PbMnSe2 (P4/nmm)

The starting structure is that of PbSe (Fm-3m), with 1/2 of the Pb replaced by Mn in one ordered arrangement.

Method
PBEsol: plane-wave DFT (VASP), gave the structure
PET-OMat-S: machine-learned potential, relaxed for itself

Computing times, on virtual CPUs of a shared server
Method | k-points | One run
PBEsol (VASP) | 9×9×4 | 3.2 min on 8 CPUs
PET-OMat-S | n/a | under 1 s on 1 CPU
One run is the wall time to compute the 8-atom cell from scratch, at fixed geometry with those k-points, plus any analysis of its bands, orbitals and charges, which differs between methods.

A machine-learned potential finds that this structure, once disturbed, distorts and gains at least 38 meV per atom. The formation energy's elemental references include antiferromagnetic fcc Mn. The spins were started parallel, and another order may lie lower.

Structure
The crystal is tetragonal (P4/nmm). Its primitive cell in extended XYZ format, in Å:
8
Lattice="4.1383 0 0 0 4.1383 0 0 0 11.3144" pbc="T T T"
Mn 0 2.069 10.025
Mn 2.069 0 1.29
Se 2.069 0 10.062
Se 0 2.069 1.253
Se 2.069 0 3.868
Se 0 2.069 7.447
Pb 2.069 0 7.148
Pb 0 2.069 4.166

Mn has 6 Se at 2.54 to 2.93 Å; Pb has 6 Se at 2.91 to 3.28 Å.

Properties
Method | Formation energy (eV/atom) | Spin moment per atom (μB) | Volume per atom (Å³)
PBEsol | −0.305 | 1.24 | 24.22
PET-OMat-S | −0.393 | n/a | 25.68

It has no band gap in PBEsol.

Stability
At 0 K, PET-OMat-S finds it unstable, with imaginary vibration at the zone centre (down to 93i cm⁻¹).